Relaxed structures: Ti8C3N5

One point defect at a time was put into Ti8C3N5: N-on-C antisite (site 2 of 2); N vacancy (site 1 of 3). The perfect cell has 32 atoms. Its lattice was held, and the atoms relaxed.

Ti8C3N5 (P-1), relaxed in r2SCAN:
{"group": "P-1", "cell": {"a": 3.015, "b": 5.224, "c": 10.022, "alpha": 94.98, "beta": 98.65, "gamma": 90.0}, "sites": [["C", "1e", 0.5, 0.5, 0], ["C", "2i", 0.25, 0.7499, 0.4998], ["N", "1a", 0, 0, 0], ["N", "2i", 0.1239, 0.3738, 0.2477], ["N", "2i", 0.3757, 0.1242, 0.7513], ["Ti", "2i", 0.0617, 0.6859, 0.1235], ["Ti", "2i", 0.1881, 0.0627, 0.376], ["Ti", "2i", 0.312, 0.4375, 0.624], ["Ti", "2i", 0.4385, 0.8101, 0.8768]]}

Ti8C3N5 (P-1), relaxed in PBEsol:
{"group": "P-1", "cell": {"a": 2.994, "b": 5.188, "c": 9.948, "alpha": 94.98, "beta": 98.66, "gamma": 90.0}, "sites": [["C", "1e", 0.5, 0.5, 0], ["C", "2i", 0.25, 0.7499, 0.4998], ["N", "1a", 0, 0, 0], ["N", "2i", 0.124, 0.3739, 0.2479], ["N", "2i", 0.3756, 0.1243, 0.7511], ["Ti", "2i", 0.0619, 0.6865, 0.1239], ["Ti", "2i", 0.1878, 0.0628, 0.3754], ["Ti", "2i", 0.3123, 0.4377, 0.6246], ["Ti", "2i", 0.4384, 0.811, 0.8766]]}

Ti8C3N5 (P-1), relaxed in r2SCAN+rVV10:
{"group": "P-1", "cell": {"a": 3.009, "b": 5.215, "c": 10.003, "alpha": 94.98, "beta": 98.65, "gamma": 90.0}, "sites": [["C", "1e", 0.5, 0.5, 0], ["C", "2i", 0.25, 0.7499, 0.4998], ["N", "1a", 0, 0, 0], ["N", "2i", 0.124, 0.3738, 0.2477], ["N", "2i", 0.3758, 0.1242, 0.7513], ["Ti", "2i", 0.0618, 0.686, 0.1236], ["Ti", "2i", 0.1881, 0.0628, 0.3758], ["Ti", "2i", 0.3121, 0.4376, 0.6241], ["Ti", "2i", 0.4384, 0.8102, 0.8767]]}

A neutral N-on-C antisite (site 2 of 2) in Ti8C3N5 (P-1), 32-atom cell, relaxed in r2SCAN:
32
Lattice="0 6.0292 0 0.4597 3.0146 -5.2035 -9.9077 -1.5073 -0.0021" pbc="T T T"
Ti -5.751 4.521 -4.879
Ti -5.753 7.537 -4.879
N -2.054 4.522 -4.552
N -2.045 7.536 -4.556
Ti -8.312 3.015 -4.231
Ti -8.316 6.029 -4.219
C -4.607 3.015 -3.904
C -4.609 6.029 -3.904
Ti -0.905 3.004 -3.57
Ti -0.904 6.04 -3.57
N -7.172 1.512 -3.259
N -7.173 4.518 -3.259
Ti -3.467 1.507 -2.929
Ti -3.466 4.522 -2.928
C 0.23 1.507 -2.602
N 0.23 4.522 -2.602
Ti -5.982 3.015 -2.278
Ti -5.981 6.029 -2.277
N -2.275 3.019 -1.947
N -2.276 6.025 -1.947
Ti -8.544 1.496 -1.636
Ti -8.543 4.533 -1.636
C -4.839 1.507 -1.302
C -4.841 4.522 -1.302
Ti -1.133 1.507 -0.987
Ti -1.136 4.522 -0.974
N -7.394 3.015 -0.654
N -7.403 0 -0.65
Ti -3.696 0 -0.327
Ti -3.697 3.015 -0.327
N 0 0 0
N 0 3.015 0

A neutral N-on-C antisite (site 2 of 2) in Ti8C3N5 (P-1), 32-atom cell, relaxed in PBEsol:
32
Lattice="0 5.9881 0 0.4566 2.9941 -5.1674 -9.8346 -1.497 -0.0015" pbc="T T T"
Ti -5.715 4.49 -4.845
Ti -5.715 7.486 -4.844
N -2.042 4.491 -4.52
N -2.033 7.485 -4.524
Ti -8.251 2.994 -4.201
Ti -8.251 5.988 -4.193
C -4.572 2.994 -3.876
C -4.575 5.988 -3.876
Ti -0.9 2.987 -3.547
Ti -0.9 5.995 -3.547
N -7.116 1.501 -3.235
N -7.116 4.487 -3.235
Ti -3.434 1.497 -2.907
Ti -3.434 4.491 -2.906
C 0.228 1.497 -2.584
N 0.228 4.491 -2.584
Ti -5.944 2.994 -2.262
Ti -5.944 5.988 -2.261
N -2.262 2.998 -1.934
N -2.262 5.984 -1.934
Ti -8.478 1.49 -1.622
Ti -8.478 4.498 -1.622
C -4.803 1.497 -1.293
C -4.806 4.491 -1.293
Ti -1.127 1.497 -0.976
Ti -1.127 4.491 -0.967
N -7.345 0 -0.645
N -7.336 2.994 -0.649
Ti -3.662 -0.001 -0.325
Ti -3.663 2.995 -0.324
N 0 0 0
N 0 2.994 0

A neutral N-on-C antisite (site 2 of 2) in Ti8C3N5 (P-1), 32-atom cell, relaxed in r2SCAN+rVV10:
32
Lattice="0 6.0188 0 0.4588 3.0094 -5.1947 -9.8894 -1.5047 -0.0022" pbc="T T T"
Ti -5.742 4.513 -4.87
Ti -5.743 7.524 -4.87
N -2.05 4.514 -4.544
N -2.041 7.523 -4.548
Ti -8.296 3.01 -4.224
Ti -8.3 6.019 -4.212
C -4.598 3.01 -3.897
C -4.601 6.019 -3.897
Ti -0.903 2.999 -3.564
Ti -0.903 6.029 -3.564
N -7.159 1.509 -3.253
N -7.159 4.51 -3.253
Ti -3.459 1.505 -2.924
Ti -3.458 4.514 -2.923
C 0.229 1.505 -2.597
N 0.229 4.514 -2.597
Ti -5.972 3.009 -2.274
Ti -5.972 6.019 -2.273
N -2.272 3.014 -1.943
N -2.272 6.014 -1.943
Ti -8.528 1.495 -1.633
Ti -8.527 4.525 -1.633
C -4.83 1.505 -1.3
C -4.832 4.514 -1.3
Ti -1.131 1.505 -0.985
Ti -1.134 4.514 -0.973
N -7.38 3.01 -0.653
N -7.389 0 -0.648
Ti -3.688 0 -0.327
Ti -3.689 3.01 -0.327
N 0 0 0
N 0 3.009 0

A neutral N vacancy (site 1 of 3) in Ti8C3N5 (P-1), 32-atom cell, relaxed in r2SCAN:
31
Lattice="0 6.0292 0 0.4597 3.0146 -5.2035 -9.9077 -1.5073 -0.0021" pbc="T T T"
N 0.449 3.013 -5.203
Ti -5.755 4.516 -4.885
Ti -5.753 7.544 -4.882
N -2.063 4.528 -4.558
N -2.064 7.531 -4.558
Ti -8.319 3.021 -4.216
Ti -8.331 6.02 -4.22
C -4.602 3.015 -3.898
C -4.594 6.03 -3.902
Ti -0.879 3.014 -3.635
Ti -0.93 6.028 -3.564
N -7.169 1.509 -3.257
N -7.167 4.52 -3.26
Ti -3.479 1.461 -2.957
Ti -3.482 4.568 -2.956
C 0.223 1.511 -2.6
C 0.222 4.517 -2.6
Ti -5.946 3.014 -2.274
Ti -5.983 6.032 -2.27
N -2.288 6.029 -1.947
Ti -8.551 1.508 -1.646
Ti -8.539 4.52 -1.647
C -4.835 1.511 -1.305
C -4.834 4.519 -1.305
Ti -1.105 1.458 -0.944
Ti -1.109 4.571 -0.945
N -7.387 0.003 -0.651
N -7.389 3.012 -0.653
Ti -3.688 0 -0.328
Ti -3.718 3.016 -0.275
N 0 3.014 0

A neutral N vacancy (site 1 of 3) in Ti8C3N5 (P-1), 32-atom cell, relaxed in PBEsol:
31
Lattice="0 5.9881 0 0.4566 2.9941 -5.1674 -9.8346 -1.497 -0.0015" pbc="T T T"
N 0.448 2.993 -5.167
Ti -5.717 4.485 -4.85
Ti -5.716 7.493 -4.847
N -2.051 4.497 -4.525
N -2.051 7.48 -4.526
Ti -8.254 3 -4.191
Ti -8.266 5.98 -4.194
C -4.567 2.995 -3.87
C -4.561 5.989 -3.874
Ti -0.873 2.994 -3.613
Ti -0.927 5.987 -3.544
N -7.113 1.499 -3.233
N -7.112 4.489 -3.236
Ti -3.45 1.451 -2.935
Ti -3.454 4.538 -2.935
C 0.22 1.502 -2.581
C 0.22 4.485 -2.582
Ti -5.91 2.993 -2.259
Ti -5.946 5.991 -2.255
N -2.273 5.988 -1.934
Ti -8.484 1.497 -1.63
Ti -8.472 4.489 -1.631
C -4.798 1.502 -1.296
C -4.798 4.487 -1.296
Ti -1.096 1.446 -0.934
Ti -1.1 4.542 -0.934
N -7.331 0.003 -0.646
N -7.332 2.992 -0.648
Ti -3.654 0 -0.325
Ti -3.688 2.995 -0.273
N -0.003 2.993 -0.002

A neutral N vacancy (site 1 of 3) in Ti8C3N5 (P-1), 32-atom cell, relaxed in r2SCAN+rVV10:
31
Lattice="0 6.0188 0 0.4588 3.0094 -5.1947 -9.8894 -1.5047 -0.0022" pbc="T T T"
N 0.448 3.008 -5.194
Ti -5.744 4.508 -4.876
Ti -5.743 7.531 -4.873
N -2.06 4.52 -4.551
N -2.06 7.518 -4.551
Ti -8.304 3.016 -4.21
Ti -8.315 6.01 -4.213
C -4.594 3.01 -3.892
C -4.585 6.02 -3.895
Ti -0.88 3.009 -3.628
Ti -0.929 6.018 -3.558
N -7.155 1.506 -3.252
N -7.153 4.512 -3.254
Ti -3.47 1.46 -2.951
Ti -3.474 4.559 -2.95
C 0.222 1.509 -2.595
C 0.222 4.509 -2.596
Ti -5.937 3.009 -2.271
Ti -5.973 6.021 -2.266
N -2.285 6.018 -1.944
Ti -8.535 1.505 -1.642
Ti -8.524 4.512 -1.643
C -4.826 1.509 -1.303
C -4.825 4.511 -1.303
Ti -1.105 1.458 -0.943
Ti -1.109 4.561 -0.944
N -7.376 3.007 -0.651
N -7.374 0.002 -0.65
Ti -3.68 0 -0.328
Ti -3.709 3.011 -0.276
N 0 3.009 0
